Computed properties of W2RuNi (P4/mmm)

The starting structure is a calculated one from the Alexandria database (agm003183673).

We optimised the atoms and lattice with plane-wave r2SCAN in our DFT code, keeping the symmetry. For comparison we relaxed it with the hybrid HSE06 (our DFT code).

Computing times, on virtual CPUs of a shared AMD EPYC server
Method | k-points | One run
r2SCAN (our DFT code) | 10×10×10 | 21 s on 1 CPU
revTPSS (VASP) | 10×10×10 | not given
TM (VASP) | 10×10×10 | not given
HSE06 (our DFT code) | 8×8×8 | 44 s on 2 CPUs
PBEsol+DMFT (w2dynamics) | 16×16×16 | not given
One run is the wall time to compute the 4-atom cell from scratch, at fixed geometry with those k-points, plus any analysis of its bands, orbitals and charges, which differs between methods. DMFT's k-points and times are for primitive cells, which can have fewer atoms, and one run covers its bands and all the iterations of its loop.

The properties listed below are for a state with no moment on Ni. The plasma energy is the unscreened one, from the bands' slopes on the Fermi surface, which was sampled on a fine grid of its own, and not on the k-mesh. It is not the plasmon's energy, which is shifted by transitions between bands. Among metals that have been measured, Drude fits to optical data mostly come within 10% of such values for simple and noble metals. They are up to about 40% lower for transition metals and their compounds, and lower still for strongly correlated ones. The mean over directions is a root mean square. Spin-orbit coupling can matter with W: in tests on metals with 5d elements, it lowered the plasma energy by 5% typically and 17% at most. The resistivity is only the part that phonons cause in a perfect, ordered crystal, by the Boltzmann equation with harmonic phonons and no thermal expansion. In tests, half of 74 compounds measured 1.1 to 2 times r2SCAN's value, or 1.2 to 2.1 times PBEsol's, in part from their defects. A quarter measured more, carbides often several times as much, and a few about a third less than was computed. Spin-orbit coupling is left out, and can matter with W: in tests with Ta, W, Re, Ir and Pt, leaving it out put the resistivity 4 to 36% low. The mean over directions is the inverse of the mean conductivity, and is near a polycrystal's value. HSE06 tends to make a metal's bands too wide and its moments too large, so a GGA is often nearer to measurement.

The crystal is tetragonal (P4/mmm). Its primitive cell in extended XYZ format, in Å:
4
Lattice="3.8112 0 0 0 3.8112 0 0 0 3.8239" pbc="T T T"
Ni 0 0 0
Ru 1.906 1.906 0
W 0 1.906 1.912
W 1.906 0 1.912

Formation energy (eV/atom): r2SCAN gives 0.030, HSE06 gives 0.054
Volume per atom (Å³): r2SCAN gives 13.89, HSE06 gives 13.75
Resistivity from phonons at 300 K (mean over directions), in μΩ cm: r2SCAN gives 14.0
Drude plasma energy (mean over directions), in eV: r2SCAN gives 5.85

It has no band gap in r2SCAN, and the states at the Fermi level are mainly W d and Ru d. It has none in HSE06 either. Dynamical mean-field theory (PBEsol+DMFT in w2dynamics; U = 8.5 eV and J = 0.93 eV on Ni d; U = 4.7 eV and J = 0.62 eV on Ru d) describes the paramagnet at 600 K. Such results depend on U and J. The paramagnet is a Fermi liquid. It has a mass enhancement of 1.1 and no large unscreened d moment.

At 0 K, r2SCAN finds no imaginary vibration in a supercell of 256 atoms. In r2SCAN it is unstable against its elements.